Tetragonal Mg2Hg3O5 from first principles

This crystal was modelled from Mg2Zn3O5 (I4/mmm; itself made from ZnO by substitution) by replacing Zn by Hg.

How was it computed?
r2SCAN: meta-GGA DFT (VASP), gave the structure
PBEsol: plane-wave DFT (VASP), relaxed for itself
MACE-MPA-0: machine-learned potential, relaxed for itself

Computing times, on virtual CPUs of a shared Intel Xeon server
Method | k-points | One run
r2SCAN (VASP) | 11×11×11 | 3.8 min on 6 CPUs
PBEsol (VASP) | 11×11×11 | 4.5 min on 1 CPU
mBEEF (VASP) | 11×11×11 | 10 min on 2 CPUs
SCAN (VASP) | 11×11×11 | 13 min on 2 CPUs
HSE06 (VASP) | 6×6×6 | 57 min on 16 CPUs
MACE-MPA-0 | n/a | under 1 s on 1 CPU
One run is the wall time to compute the 10-atom cell from scratch, at fixed geometry with those k-points, plus any analysis of its bands, orbitals and charges, which differs between methods.

A machine-learned potential finds that this structure, once disturbed, distorts and gains at least 72 meV per atom. The density of states is a broadened average over interpolated bands, and can be 20% or more from the value at the Fermi level itself.

Where are the atoms?
The crystal is tetragonal, I4/mmm (No. 139), with a = 3.290 Å, c = 23.798 Å. Its sites are O 4e (0, 0, 0.4040), 2a (0, 0, 0), 4e (0, 0, 0.1847); Mg 4e (0, 0, 0.0954); Hg 4e (0, 0, 0.3027), 2b (0, 0, 1/2).

What does the calculation predict?
Property | r2SCAN | PBEsol | MACE-MPA-0
Formation energy (eV/atom) | −1.175 | −1.115 | −1.150
Volume per atom (Å³) | 12.88 | 12.75 | 13.55
Density of states at E_F (states/eV per atom) | 0.26 | 0.27 | n/a
Highest phonon at Γ (cm⁻¹) | n/a | 456 | 466

It has no band gap in r2SCAN, and the states at the Fermi level are mainly O p and Hg d.

What is known of its stability?
At 0 K, PBEsol finds it unstable, with imaginary vibration at the zone centre (down to 53i cm⁻¹).